Relaxed structures: NaSc2AgO4

Films of NaSc2AgO4 with (010) faces were cut to different thicknesses. Each has the bulk's composition, and bare surfaces. Indices refer to the conventional cell of the ordered crystal (C2/m). The in-plane lattice was held at the bulk's, and all atoms relaxed.

The (010) surface of NaSc2AgO4 (C2/m), 4.8 Å film, relaxed in PBEsol (VASP):
24
Lattice="11.3073 -0.0087 0 -1.2886 5.3332 0 0 0 16.1843" pbc="T T F"
Ag 5.009 2.662 6.429
Sc 8.388 0.243 6.633
O 1.522 1.159 6.551
O 6.861 1.602 6.566
Na -0.644 2.667 6.575
O 3.158 3.722 6.566
O 8.497 4.166 6.551
Sc 1.63 5.081 6.633
Ag 0 0 8.092
Na 5.654 -0.004 8.092
O 3.691 0.808 8.092
O 9.207 1.452 8.092
Sc 2.341 2.394 8.092
Sc 7.677 2.931 8.092
O 0.812 3.872 8.092
O 6.327 4.517 8.092
Sc 8.388 0.243 9.551
O 1.522 1.159 9.633
O 6.861 1.602 9.619
Na -0.644 2.667 9.61
O 3.158 3.722 9.619
O 8.497 4.166 9.633
Sc 1.63 5.081 9.551
Ag 5.009 2.662 9.755

The (010) surface of NaSc2AgO4 (C2/m), 6.4 Å film, relaxed in PBEsol (VASP):
32
Lattice="11.3073 -0.0087 0 -1.2886 5.3332 0 0 0 17.7764" pbc="T T F"
Na -0.644 2.667 6.143
O 1.638 1.23 6.251
O 8.381 4.094 6.251
Ag 0 0 6.391
Ag 5.009 2.662 6.569
Sc 8.244 0.193 6.69
O 6.718 1.498 6.715
O 3.301 3.826 6.715
Sc 1.774 5.131 6.69
O 9.318 1.509 7.614
O 0.701 3.815 7.614
Sc 2.204 2.435 7.768
Sc 7.815 2.89 7.768
O 3.582 0.919 8.196
O 6.437 4.405 8.196
Na 5.654 -0.004 8.467
Na -0.644 2.667 9.309
O 1.427 1.743 9.58
O 8.591 3.581 9.58
Sc 2.805 0.227 10.008
Sc 7.213 5.097 10.008
O 6.999 1.144 10.163
O 3.02 4.18 10.163
O 9.599 1.155 11.061
Sc 8.072 2.46 11.086
Sc 1.946 2.864 11.086
O 0.42 4.169 11.061
Ag 0 0 11.207
Ag 5.009 2.662 11.385
O 3.371 1.432 11.526
O 6.647 3.893 11.526
Na 5.654 -0.004 11.633

The (010) surface of NaSc2AgO4 (C2/m), 8.0 Å film, relaxed in PBEsol (VASP):
40
Lattice="11.3073 -0.0087 0 -1.2886 5.3332 0 0 0 19.3685" pbc="T T F"
Ag 0 0 6.416
O 1.588 1.242 6.432
O 8.431 4.083 6.432
Ag 5.009 2.662 6.507
O 6.796 1.55 6.636
Na -0.644 2.667 6.63
O 3.223 3.774 6.636
Sc 8.311 0.227 6.691
Sc 1.708 5.098 6.691
O 9.254 1.417 7.999
O 0.765 3.908 7.999
Sc 2.318 2.456 8.059
Sc 7.7 2.869 8.059
Na 5.654 -0.004 8.177
O 3.631 0.839 8.171
O 6.388 4.485 8.171
Sc 8.675 0.202 9.684
O 1.436 1.425 9.684
O 6.953 1.67 9.684
Na -0.644 2.667 9.684
Ag 5.009 2.662 9.684
O 3.066 3.654 9.684
O 8.582 3.9 9.684
Sc 1.343 5.123 9.684
Na 5.654 -0.004 11.192
O 3.631 0.839 11.197
O 6.388 4.485 11.197
Sc 2.318 2.456 11.309
Sc 7.7 2.869 11.309
O 9.254 1.417 11.369
O 0.765 3.908 11.369
Sc 8.311 0.227 12.677
O 6.796 1.55 12.732
Na -0.644 2.667 12.738
O 3.223 3.774 12.732
Sc 1.708 5.098 12.677
O 1.588 1.242 12.936
Ag 5.009 2.662 12.862
O 8.431 4.083 12.936
Ag 0 0 12.952
